Relaxed structures: RuSi

A uniaxial stress strained RuSi along [111]. Positive strain is tensile. The atoms and the rest of the lattice relaxed, so that the only stress is the imposed one.

RuSi (P213), -3% uniaxial strain along [111], relaxed in PBE (Quantum ESPRESSO):
{"group": "R3", "cell": {"a": 6.743, "c": 7.954}, "sites": [["Ru", "3a", 0, 0, 0.1334], ["Ru", "9b", 0.007, 0.7545, 0.6236], ["Si", "3a", 0, 0, 0.8382], ["Si", "9b", 0.1065, 0.3902, 0.0525]]}

RuSi (P213), -1.5% uniaxial strain along [111], relaxed in PBE (Quantum ESPRESSO):
{"group": "R3", "cell": {"a": 6.719, "c": 8.077}, "sites": [["Ru", "3a", 0, 0, 0.1312], ["Ru", "9b", 0.0063, 0.7536, 0.6236], ["Si", "3a", 0, 0, 0.8379], ["Si", "9b", 0.1075, 0.391, 0.0534]]}

RuSi (P213), +1.5% uniaxial strain along [111], relaxed in PBE (Quantum ESPRESSO):
{"group": "R3", "cell": {"a": 6.673, "c": 8.323}, "sites": [["Ru", "3a", 0, 0, 0.8725], ["Ru", "9b", 0.0855, 0.6718, 0.0432], ["Si", "3a", 0, 0, 0.1627], ["Si", "9b", 0.05, 0.2743, 0.6118]]}

RuSi (P213), +3% uniaxial strain along [111], relaxed in PBE (Quantum ESPRESSO):
{"group": "R3", "cell": {"a": 6.65, "c": 8.446}, "sites": [["Ru", "3a", 0, 0, 0.8739], ["Ru", "9b", 0.085, 0.6716, 0.0433], ["Si", "3a", 0, 0, 0.1629], ["Si", "9b", 0.0501, 0.2737, 0.6111]]}

RuSi (P213), +3% uniaxial strain along [111], other dimensions held, relaxed in PBE (Quantum ESPRESSO):
{"group": "R3", "cell": {"a": 6.695, "c": 8.446}, "sites": [["Ru", "3a", 0, 0, 0.8751], ["Ru", "9b", 0.0842, 0.6695, 0.0427], ["Si", "3a", 0, 0, 0.1635], ["Si", "9b", 0.051, 0.2744, 0.6111]]}
